Relaxed structures: BaSr3Pd

In BaSr3Pd, every Sr atom was replaced by Ca, Y or La. Each began in the structure of BaSr3Pd, and the atoms and the lattice relaxed within its symmetry.

BaSr3Pd (Pm-3m), relaxed in LDA (VASP):
{"group": "Pm-3m", "cell": {"a": 5.934}, "sites": [["Ba", "1a", 0, 0, 0], ["Pd", "1b", 0.5, 0.5, 0.5], ["Sr", "3c", 0, 0.5, 0.5]]}

BaSr3Pd (Pm-3m), relaxed in SCAN+rVV10 (VASP):
{"group": "Pm-3m", "cell": {"a": 6.108}, "sites": [["Ba", "1a", 0, 0, 0], ["Pd", "1b", 0.5, 0.5, 0.5], ["Sr", "3c", 0, 0.5, 0.5]]}

BaSr3Pd (Pm-3m), relaxed in WC (SIESTA):
{"group": "Pm-3m", "cell": {"a": 5.931}, "sites": [["Ba", "1a", 0, 0, 0], ["Pd", "1b", 0.5, 0.5, 0.5], ["Sr", "3c", 0, 0.5, 0.5]]}

BaCa3Pd (Pm-3m), relaxed in LDA (VASP):
{"group": "Pm-3m", "cell": {"a": 5.61}, "sites": [["Ba", "1a", 0, 0, 0], ["Ca", "3c", 0, 0.5, 0.5], ["Pd", "1b", 0.5, 0.5, 0.5]]}

BaCa3Pd (Pm-3m), relaxed in SCAN+rVV10 (VASP):
{"group": "Pm-3m", "cell": {"a": 5.775}, "sites": [["Ba", "1a", 0, 0, 0], ["Ca", "3c", 0, 0.5, 0.5], ["Pd", "1b", 0.5, 0.5, 0.5]]}

BaCa3Pd (Pm-3m), relaxed in WC (SIESTA):
{"group": "Pm-3m", "cell": {"a": 5.652}, "sites": [["Ba", "1a", 0, 0, 0], ["Ca", "3c", 0, 0.5, 0.5], ["Pd", "1b", 0.5, 0.5, 0.5]]}

BaY3Pd (Pm-3m), relaxed in PBEsol (Quantum ESPRESSO):
{"group": "Pm-3m", "cell": {"a": 5.531}, "sites": [["Ba", "1a", 0, 0, 0], ["Pd", "1b", 0.5, 0.5, 0.5], ["Y", "3c", 0, 0.5, 0.5]]}

BaY3Pd (Pm-3m), relaxed in LDA (VASP):
{"group": "Pm-3m", "cell": {"a": 5.468}, "sites": [["Ba", "1a", 0, 0, 0], ["Pd", "1b", 0.5, 0.5, 0.5], ["Y", "3c", 0, 0.5, 0.5]]}

BaY3Pd (Pm-3m), relaxed in SCAN+rVV10 (VASP):
{"group": "Pm-3m", "cell": {"a": 5.581}, "sites": [["Ba", "1a", 0, 0, 0], ["Pd", "1b", 0.5, 0.5, 0.5], ["Y", "3c", 0, 0.5, 0.5]]}

BaY3Pd (Pm-3m), relaxed in WC (SIESTA):
{"group": "Pm-3m", "cell": {"a": 5.526}, "sites": [["Ba", "1a", 0, 0, 0], ["Pd", "1b", 0.5, 0.5, 0.5], ["Y", "3c", 0, 0.5, 0.5]]}

BaLa3Pd (Pm-3m), relaxed in PBEsol (Quantum ESPRESSO):
{"group": "Pm-3m", "cell": {"a": 5.797}, "sites": [["Ba", "1a", 0, 0, 0], ["La", "3c", 0, 0.5, 0.5], ["Pd", "1b", 0.5, 0.5, 0.5]]}

BaLa3Pd (Pm-3m), relaxed in LDA (VASP):
{"group": "Pm-3m", "cell": {"a": 5.719}, "sites": [["Ba", "1a", 0, 0, 0], ["La", "3c", 0, 0.5, 0.5], ["Pd", "1b", 0.5, 0.5, 0.5]]}

BaLa3Pd (Pm-3m), relaxed in SCAN+rVV10 (VASP):
{"group": "Pm-3m", "cell": {"a": 5.869}, "sites": [["Ba", "1a", 0, 0, 0], ["La", "3c", 0, 0.5, 0.5], ["Pd", "1b", 0.5, 0.5, 0.5]]}

BaLa3Pd (Pm-3m), relaxed in WC (SIESTA):
{"group": "Pm-3m", "cell": {"a": 5.792}, "sites": [["Ba", "1a", 0, 0, 0], ["La", "3c", 0, 0.5, 0.5], ["Pd", "1b", 0.5, 0.5, 0.5]]}

BaLa3Pd (Pm-3m), held on the lattice of BaSr3Pd, relaxed in r2SCAN (VASP):
{"group": "Pm-3m", "cell": {"a": 6.154}, "sites": [["Ba", "1a", 0, 0, 0], ["La", "3c", 0, 0.5, 0.5], ["Pd", "1b", 0.5, 0.5, 0.5]]}

BaLa3Pd (Pm-3m), held on the lattice of BaSr3Pd, relaxed in PBEsol (Quantum ESPRESSO):
{"group": "Pm-3m", "cell": {"a": 6.031}, "sites": [["Ba", "1a", 0, 0, 0], ["La", "3c", 0, 0.5, 0.5], ["Pd", "1b", 0.5, 0.5, 0.5]]}

BaLa3Pd (Pm-3m), held on the lattice of BaSr3Pd, relaxed in LDA (VASP):
{"group": "Pm-3m", "cell": {"a": 5.934}, "sites": [["Ba", "1a", 0, 0, 0], ["La", "3c", 0, 0.5, 0.5], ["Pd", "1b", 0.5, 0.5, 0.5]]}

BaLa3Pd (Pm-3m), held on the lattice of BaSr3Pd, relaxed in SCAN+rVV10 (VASP):
{"group": "Pm-3m", "cell": {"a": 6.108}, "sites": [["Ba", "1a", 0, 0, 0], ["La", "3c", 0, 0.5, 0.5], ["Pd", "1b", 0.5, 0.5, 0.5]]}

BaLa3Pd (Pm-3m), held on the lattice of BaSr3Pd, relaxed in WC (SIESTA):
{"group": "Pm-3m", "cell": {"a": 5.931}, "sites": [["Ba", "1a", 0, 0, 0], ["La", "3c", 0, 0.5, 0.5], ["Pd", "1b", 0.5, 0.5, 0.5]]}
